Magnetic moments of Sr3MnRhO6 (C2/c)

The starting structure is that of Sr3CuRhO6 (C2/c), with Cu replaced by Mn.

Method
VASP relaxed the atoms and the lattice in PBE+U, with PBE PAW potentials (O, Mn_pv, Sr_sv, Rh_pv), a 520 eV cutoff, Gaussian smearing of 0.05 eV, U = 3.9 eV on Mn d and 4×4×4 k-points along the computed cell's own vectors. r2SCAN was run once at that geometry, with no U, from the same starting spins. The spins are collinear and spin–orbit coupling is left out, so no moment has an orbital part. An atom's moment is the part within a sphere round it, so the atoms' moments needn't add up to the cell's. In a test, such moments on V to Ni lay typically 0.2 to 0.4 μB from measured ordered moments. In a test, a search of spin orders like the one below ended with antiparallel spins for three in four known antiferromagnets, and with parallel ones for seven in eight ferromagnets.

Computing times, on virtual CPUs of a shared Intel Xeon server
Method | k-points | Work | Runs | Total CPU time
PBE+U (VASP) | 4×4×4 | 1 cell of 22 atoms, relaxed | 6 | 2.9 h
r2SCAN (VASP) | 4×4×4 | 1 cell of 22 atoms, fixed geometry | 1 | 56 min
A total includes any relaxation, mostly from another method's geometry, and further runs for band edges, spin states, other properties or references, whose cells and meshes can differ.

The PBE+U formation energy is against the pure elements, each relaxed by the same method but with no U on Mn. It includes the fitted corrections of Wang et al. (2021) that the Materials Project uses: −0.687 eV for each O and −1.668 eV for each Mn. In a test on known compounds, such values lay typically 0.05 eV per atom from measured enthalpies, and over 0.18 in one case of ten. It doesn't show whether the crystal is stable against other compounds.

Structure
The crystal is monoclinic (C2/c). Its 22-atom cell in fractional coordinates:
a, b, c = 6.755, 6.755, 6.703 Å; α, β, γ = 92.07°, 92.07°, 91.95°
O 0.7126 0.3948 0.0317
O 0.6052 0.2874 0.4683
O 0.2874 0.6052 0.9683
O 0.3948 0.7126 0.5317
O 0.946 0.7886 0.0867
O 0.2114 0.054 0.4133
O 0.054 0.2114 0.9133
O 0.7886 0.946 0.5867
O 0.8947 0.5171 0.7093
O 0.4829 0.1053 0.7907
O 0.5171 0.8947 0.2093
O 0.1053 0.4829 0.2907
Mn 0.269 0.731 0.25
Mn 0.731 0.269 0.75
Sr 0.8904 0.1096 0.25
Sr 0.1096 0.8904 0.75
Sr 0.2453 0.3811 0.623
Sr 0.6189 0.7547 0.877
Sr 0.7547 0.6189 0.377
Sr 0.3811 0.2453 0.123
Rh 0 0.5 0
Rh 0.5 0 0.5

Spin moments in μB, in the same order of atoms:
PBE+U: 0.02 0.02 −0.02 −0.02 0.02 0.02 −0.02 −0.02 0.04 0.04 −0.04 −0.04 4.01 −4.00 0.00 0.00 0.00 0.00 0.00 0.00 0.00 0.00
r2SCAN: −0.01 −0.01 0.01 0.01 0.04 0.04 −0.04 −0.04 0.01 0.01 −0.01 −0.01 3.78 −3.77 0.00 0.00 0.00 0.00 0.00 0.00 0.00 0.00

Results
Net spin moment of the 22-atom cell: PBE+U gives 0.00 μB, r2SCAN gives 0.00 μB
Formation energy: PBE+U gives −2.503 eV/atom
Volume: PBE+U gives 13.87 Å³ per atom

In PBE+U the state given has antiparallel spins that cancel, and a gap at the computed k-points. Its spins started with sizes of 5 μB on Mn. The crystal was first relaxed from a start with parallel spins, and one other pattern of signs was then tried at that geometry. That lay 9 meV per atom of Mn below the first state, so it was relaxed in its turn and is the one given. The first had parallel spins, with a net moment of 8.00 μB for this cell. So small a difference leaves the true order open. The relaxation kept the symmetry of the atoms and their starting spins. Any distortions of under 0.02 Å were then averaged out.